Crystal record: SrO6Br2 (C2/c)

This crystal was modelled from BaO6Br2 (C2/c) by replacing Ba by Sr.

r2SCAN: meta-GGA DFT (our DFT code), gave the structure
HSE06: hybrid DFT (our DFT code), relaxed for itself
PBEsol: plane-wave DFT (our DFT code), relaxed for itself
SevenNet-0: machine-learned potential, relaxed for itself

Computing times, on virtual CPUs of a shared AMD EPYC server
Method | k-points | One run
r2SCAN (our DFT code) | 4×4×4 | 59 s on 1 CPU
PBEsol (our DFT code) | 4×4×4 | 40 s on 1 CPU
TPSS (VASP) | 4×4×4 | not given
rMGGAC (VASP) | 4×4×4 | not given
HSE06 (our DFT code) | 3×3×3 | 60 s on 2 CPUs
PBE0 (our DFT code) | 3×3×3 | 61 s on 2 CPUs
SevenNet-0 | n/a | under 1 s on 1 CPU
One run is the wall time to compute the 18-atom cell from scratch, at fixed geometry with those k-points, plus any analysis of its bands, orbitals and charges, which differs between methods. Semilocal runs correct the energies, forces and stresses of HSE06 (our DFT code) and PBE0 (our DFT code) for a coarse k-mesh, and a single run's time leaves them out.

The formation energy's elemental references include the Br2 molecule.

{"space_group": "C2/c (No. 15)", "abc_angstrom": [11.811, 7.884, 8.105], "angles": [90, 128.46, 90], "sites": [["O", "8f", 0.0983, 0.6621, 0.0866], ["O", "8f", 0.1359, 0.0476, 0.1434], ["O", "8f", 0.189, 0.3948, 0.0058], ["Br", "8f", 0.1921, 0.4844, 0.1949], ["Sr", "4e", 0, 0.1553, 0.75]]}

Br has 3 O at 1.66 to 1.67 Å.

Property | r2SCAN | HSE06 | PBEsol | SevenNet-0
Band gap (eV) | 4.68 | 6.00 | 4.00 | n/a
Formation energy (eV/atom) | −0.773 | −0.633 | −0.819 | −0.764
Volume per atom (Å³) | 16.42 | 16.82 | 16.11 | 17.39
Mean static permittivity | n/a | n/a | 8.6 | n/a
Bulk modulus (GPa) | 31 | 28 | 30 | 26
Harmonic-mean hole mass (m_e) | 2.35 | n/a | 2.20 | n/a
Mean electronic permittivity | n/a | n/a | 3.21 | n/a
Shear modulus (GPa) | 19 | 16 | 18 | 14

In r2SCAN the gap is nearly direct; the valence edge is mainly O p; the conduction edge is mainly Br p and O p.

At 0 K, PBEsol finds no imaginary vibration at the zone centre.